Crystal record: Pb4SSe3 (Imma)

Pb4SSe3 was built from Pb4SSe3 (P4/mmm) by rearranging the S and Se atoms into a pattern of space group Imma.

How was it computed?
The geometry is from PBEsol (Quantum ESPRESSO, 40 Ry cutoff) under symmetry constraints. Single-point runs followed with the hybrid HSE06 (VASP). Values from the machine-learned potential PET-MAD-S 1.6 follow a separate relaxation.

Computing times, on virtual CPUs of a shared server
Method | k-points | One run
PBEsol (Quantum ESPRESSO) | 3×3×3 | 3.2 min on 6 CPUs
SCAN (VASP) | 3×3×3 | not given
HSE06 (VASP) | 2×2×2 | not given
PET-MAD-S 1.6 | n/a | under 1 s on 1 CPU
One run is the wall time to compute the 16-atom cell from scratch, at fixed geometry with those k-points, plus any analysis of its bands, orbitals and charges, which differs between methods.

Spin-orbit coupling is left out of the properties listed below, though the crystal holds Pb. The formation energy's elemental references include the S8 molecule.

Where are the atoms?
The crystal is orthorhombic (Imma). Its primitive cell in extended XYZ format, in Å:
16
Lattice="-4.2495 4.2495 0 -4.2496 -4.2496 0 4.2495 0 12.1789" pbc="T T T"
S 0 0 6.076
S -2.125 -2.125 3.058
Se -4.25 0 6.081
Se -2.125 2.125 3.053
Se 0 0 0.039
Se 0 0 12.157
Se -2.125 -2.125 9.095
Se -2.125 2.125 9.156
Pb 0 0 3.127
Pb -4.25 0 3.023
Pb -2.125 -2.125 0.088
Pb -2.125 -2.125 12.153
Pb 0 0 9.046
Pb -4.25 0 9.16
Pb -2.125 -2.125 6.007
Pb -2.125 2.125 6.112

What does the calculation predict?
Band gap (eV): PBEsol gives 0.14, HSE06 gives 0.73
Formation energy (eV/atom): PBEsol gives −0.578, PET-MAD-S 1.6 gives −0.686
Volume per atom (Å³): PBEsol gives 27.49, PET-MAD-S 1.6 gives 28.86

The PBEsol gap is so narrow that the bands may be crossed or inverted. The tight-binding model GFN1-xTB disagrees on the volume per atom, giving 25.09 Å³.

What is known of its stability?
At 0 K, PET-MAD-S 1.6 finds it unstable, with imaginary vibration at the zone centre (down to 46i cm⁻¹).